Relaxed structures: CoTe2

In a sheet of CoTe2, every Co atom was replaced by Ni or Sb. Each began in the structure of CoTe2, and the atoms and the in-plane lattice relaxed within its symmetry.

A sheet of CoTe2, relaxed in PBEsol (GPAW):
3
Lattice="3.5609 0 0 -1.7805 3.0839 0 0 0 15.666" pbc="T T F"
Te 0 2.056 6.389
Co 0 0 7.833
Te 1.78 1.028 9.277

A sheet of NiTe2, relaxed in PBEsol (GPAW):
3
Lattice="3.7079 0 0 -1.8539 3.2111 0 0 0 15.9289" pbc="T T F"
Te 0 2.141 6.613
Ni 0 0 7.964
Te 1.854 1.07 9.316

A sheet of SbTe2, relaxed in PBEsol (GPAW):
3
Lattice="4.02 0 0 -2.01 3.4814 0 0 0 16.0808" pbc="T T F"
Te 0 2.321 6.194
Sb 0 0 8.04
Te 2.01 1.16 9.887

A sheet of SbTe2, held on the lattice of CoTe2, relaxed in PBEsol (GPAW):
3
Lattice="3.5611 0 0 -1.7805 3.084 0 0 0 15.666" pbc="T T F"
Te 0 2.056 5.756
Sb 0 0 7.833
Te 1.781 1.028 9.91
